HgFe5O8 (I-4m2)

The starting structure is that of MgMn5O8 (I-4m2), with Mn replaced by Fe, and Mg replaced by Hg.

VASP relaxed the atoms and the lattice in PBE+U, with PBE PAW potentials (O, Fe_pv, Hg), a 520 eV cutoff, Gaussian smearing of 0.05 eV, U = 5.3 eV on Fe d and 5×5×5 k-points along the computed cell's own vectors. r2SCAN was run once at that geometry, with no U, from the same starting spins. The spins are collinear and spin–orbit coupling is left out, so no moment has an orbital part. An atom's moment is the part within a sphere round it, so the atoms' moments needn't add up to the cell's. In a test, such moments on V to Ni lay typically 0.2 to 0.4 μB from measured ordered moments. In a test, a search of spin orders like the one below ended with antiparallel spins for three in four known antiferromagnets, and with parallel ones for seven in eight ferromagnets.

Computing times, on virtual CPUs of a shared Intel Xeon server
Method | k-points | Work | Runs | Total CPU time
PBE+U (VASP) | 5×5×5 | 1 cell of 14 atoms, relaxed | 9 | 57 min
r2SCAN (VASP) | 5×5×5 | 1 cell of 14 atoms, fixed geometry | 1 | 47 min
A total includes any relaxation, mostly from another method's geometry, and further runs for band edges, spin states, other properties or references, whose cells and meshes can differ.

The PBE+U formation energy is against the pure elements, each relaxed by the same method but with no U on Fe. It includes the fitted corrections of Wang et al. (2021) that the Materials Project uses: −0.687 eV for each O and −2.256 eV for each Fe. In a test on known compounds, such values lay typically 0.05 eV per atom from measured enthalpies, and over 0.18 in one case of ten. It doesn't show whether the crystal is stable against other compounds.

Net spin moment of the 14-atom cell: PBE+U gives 4.00 μB, r2SCAN gives 4.18 μB
Formation energy: PBE+U gives −1.501 eV/atom
Volume: PBE+U gives 12.00 Å³ per atom

In PBE+U the state given has antiparallel spins that don't cancel, and a gap at the computed k-points. Its spins started with sizes of 5 μB on Fe. The crystal was first relaxed from a start with parallel spins, and two other patterns of signs were then tried at that geometry. The lower lay 214 meV per atom of Fe below the first state, so it was relaxed in its turn and is the one given. The first had parallel spins, with a net moment of 24.00 μB for this cell. An order that wasn't tried may lie lower. The relaxation kept the symmetry of the atoms and their starting spins. Any distortions of under 0.02 Å were then averaged out.

The crystal is tetragonal (I-4m2). Its 14-atom cell in JSON:
{"lattice_angstrom": [[-3.0752, 3.0752, 4.44], [3.0752, -3.0752, 4.44], [3.0752, 3.0752, -4.44]], "species": ["O", "O", "O", "O", "O", "O", "O", "O", "Fe", "Fe", "Fe", "Fe", "Fe", "Hg"], "fractional": [[0.8158, 0.6026, 0.2132], [0.8677, 0.14, 0.7277], [0.86, 0.1323, 0.2723], [0.86, 0.5877, 0.7277], [0.3974, 0.1842, 0.7868], [0.3974, 0.6106, 0.2132], [0.3894, 0.6026, 0.7868], [0.4123, 0.14, 0.2723], [0.1221, 0.3739, 0.7482], [0.0, 0.0, 0.0], [0.6257, 0.3739, 0.2518], [0.6261, 0.3743, 0.7482], [0.6261, 0.8779, 0.2518], [0.25, 0.75, 0.5]]}

Spin moments in μB, in the same order of atoms:
PBE+U: −0.08 −0.07 0.10 0.10 0.09 0.09 −0.08 −0.07 4.29 3.73 4.29 −4.28 −4.28 0.00
r2SCAN: −0.10 −0.02 0.14 0.14 0.10 0.10 −0.10 −0.02 4.07 3.74 4.07 −4.06 −4.06 0.00